Hf2NbNi6Ga3 (Immm)

This crystal was derived from VNi2Ga (Fm-3m) by replacing V by Nb, then replacing 66.7% of the Nb by Hf in an ordered pattern.

Structure relaxed by PBEsol in a DFT program. Relaxed separately: the machine-learned potential SevenNet-l3i5.

Computing times, on virtual CPUs of a shared AMD EPYC server
Method | k-points | One run
PBEsol | 8×8×8 | 1.9 min on 1 CPU
r2SCAN | 8×8×8 | 93 s on 2 CPUs
SevenNet-l3i5 | n/a | under 1 s on 1 CPU
One run is the wall time to compute the 12-atom cell from scratch, at fixed geometry with those k-points, plus any analysis of its bands, orbitals and charges, which differs between methods.

The properties listed below are for a state with no moment on Ni. The density of states is a broadened average over interpolated bands, and can be 20% or more from the value at the Fermi level itself.

The crystal is orthorhombic, Immm (No. 71), with a = 4.232 Å, b = 5.959 Å, c = 12.676 Å. Its sites are Hf 4i (0, 0, 0.1647); Nb 2c (0, 0, 1/2); Ni 8l (0, 0.242, 0.3367), 4g (0, 0.268, 0); Ga 4j (0, 1/2, 0.1699), 2b (1/2, 0, 0).

Property | PBEsol | SevenNet-l3i5
Formation energy (eV/atom) | −0.518 | −0.505
Volume per atom (Å³) | 13.32 | 13.87
Density of states within 0.4 eV of E_F (states/eV per atom) | 0.67 | n/a

It has no band gap in PBEsol.

At 0 K, PBEsol finds it unstable, with imaginary vibration at the zone centre (down to 37i cm⁻¹).